Relaxed structures: Co2HfSi2

In Co2HfSi2, every Hf atom was replaced by Ti, V, Nb or Ta. Each began in the structure of Co2HfSi2, and the atoms and the lattice relaxed within its symmetry.

Co2HfSi2 (I4/mmm), relaxed in vdW-DF3-opt2 (Quantum ESPRESSO):
{"group": "I4/mmm", "cell": {"a": 3.706, "c": 9.532}, "sites": [["Co", "4d", 0, 0.5, 0.25], ["Hf", "2a", 0, 0, 0], ["Si", "4e", 0, 0, 0.378]]}

Co2TiSi2 (I4/mmm), relaxed in vdW-DF3-opt2 (Quantum ESPRESSO):
{"group": "I4/mmm", "cell": {"a": 3.625, "c": 9.558}, "sites": [["Co", "4d", 0, 0.5, 0.25], ["Si", "4e", 0, 0, 0.3804], ["Ti", "2a", 0, 0, 0]]}

Co2TiSi2 (I4/mmm), relaxed in HSE12s (our DFT code):
{"group": "I4/mmm", "cell": {"a": 3.614, "c": 9.362}, "sites": [["Co", "4d", 0, 0.5, 0.25], ["Si", "4e", 0, 0, 0.3778], ["Ti", "2a", 0, 0, 0]]}

Co2VSi2 (I4/mmm), relaxed in vdW-DF3-opt2 (Quantum ESPRESSO):
{"group": "I4/mmm", "cell": {"a": 3.544, "c": 9.678}, "sites": [["Co", "4d", 0, 0.5, 0.25], ["Si", "4e", 0, 0, 0.3828], ["V", "2a", 0, 0, 0]]}

Co2VSi2 (I4/mmm), relaxed in HSE12s (our DFT code):
{"group": "I4/mmm", "cell": {"a": 3.528, "c": 9.468}, "sites": [["Co", "4d", 0, 0.5, 0.25], ["Si", "4e", 0, 0, 0.3796], ["V", "2a", 0, 0, 0]]}

Co2NbSi2 (I4/mmm), relaxed in LDA (GPAW):
{"group": "I4/mmm", "cell": {"a": 3.57, "c": 9.62}, "sites": [["Co", "4d", 0, 0.5, 0.25], ["Nb", "2a", 0, 0, 0], ["Si", "4e", 0, 0, 0.381]]}

Co2NbSi2 (I4/mmm), relaxed in vdW-DF3-opt2 (Quantum ESPRESSO):
{"group": "I4/mmm", "cell": {"a": 3.605, "c": 9.703}, "sites": [["Co", "4d", 0, 0.5, 0.25], ["Nb", "2a", 0, 0, 0], ["Si", "4e", 0, 0, 0.3804]]}

Co2NbSi2 (I4/mmm), relaxed in HSE12s (our DFT code):
{"group": "I4/mmm", "cell": {"a": 3.583, "c": 9.543}, "sites": [["Co", "4d", 0, 0.5, 0.25], ["Nb", "2a", 0, 0, 0], ["Si", "4e", 0, 0, 0.3783]]}

Co2TaSi2 (I4/mmm), relaxed in LDA (GPAW):
{"group": "I4/mmm", "cell": {"a": 3.566, "c": 9.581}, "sites": [["Co", "4d", 0, 0.5, 0.25], ["Si", "4e", 0, 0, 0.3815], ["Ta", "2a", 0, 0, 0]]}

Co2TaSi2 (I4/mmm), relaxed in vdW-DF3-opt2 (Quantum ESPRESSO):
{"group": "I4/mmm", "cell": {"a": 3.6, "c": 9.656}, "sites": [["Co", "4d", 0, 0.5, 0.25], ["Si", "4e", 0, 0, 0.381], ["Ta", "2a", 0, 0, 0]]}

Co2TaSi2 (I4/mmm), relaxed in HSE12s (our DFT code):
{"group": "I4/mmm", "cell": {"a": 3.578, "c": 9.518}, "sites": [["Co", "4d", 0, 0.5, 0.25], ["Si", "4e", 0, 0, 0.379], ["Ta", "2a", 0, 0, 0]]}

Co2NbSi2 (I4/mmm), held on the lattice of Co2HfSi2, relaxed in r2SCAN (our DFT code):
{"group": "I4/mmm", "cell": {"a": 3.699, "c": 9.548}, "sites": [["Co", "4d", 0, 0.5, 0.25], ["Nb", "2a", 0, 0, 0], ["Si", "4e", 0, 0, 0.3788]]}

Co2NbSi2 (I4/mmm), held on the lattice of Co2HfSi2, relaxed in PBEsol (our DFT code):
{"group": "I4/mmm", "cell": {"a": 3.689, "c": 9.531}, "sites": [["Co", "4d", 0, 0.5, 0.25], ["Nb", "2a", 0, 0, 0], ["Si", "4e", 0, 0, 0.3789]]}

Co2NbSi2 (I4/mmm), held on the lattice of Co2HfSi2, relaxed in LDA (GPAW):
{"group": "I4/mmm", "cell": {"a": 3.668, "c": 9.459}, "sites": [["Co", "4d", 0, 0.5, 0.25], ["Nb", "2a", 0, 0, 0], ["Si", "4e", 0, 0, 0.3788]]}

Co2NbSi2 (I4/mmm), held on the lattice of Co2HfSi2, relaxed in vdW-DF3-opt2 (Quantum ESPRESSO):
{"group": "I4/mmm", "cell": {"a": 3.706, "c": 9.532}, "sites": [["Co", "4d", 0, 0.5, 0.25], ["Nb", "2a", 0, 0, 0], ["Si", "4e", 0, 0, 0.3782]]}

Co2NbSi2 (I4/mmm), held on the lattice of Co2HfSi2, relaxed in HSE06 (our DFT code):
{"group": "I4/mmm", "cell": {"a": 3.696, "c": 9.493}, "sites": [["Co", "4d", 0, 0.5, 0.25], ["Nb", "2a", 0, 0, 0], ["Si", "4e", 0, 0, 0.3773]]}

Co2NbSi2 (I4/mmm), held on the lattice of Co2HfSi2, relaxed in HSE12s (our DFT code):
{"group": "I4/mmm", "cell": {"a": 3.699, "c": 9.411}, "sites": [["Co", "4d", 0, 0.5, 0.25], ["Nb", "2a", 0, 0, 0], ["Si", "4e", 0, 0, 0.3761]]}
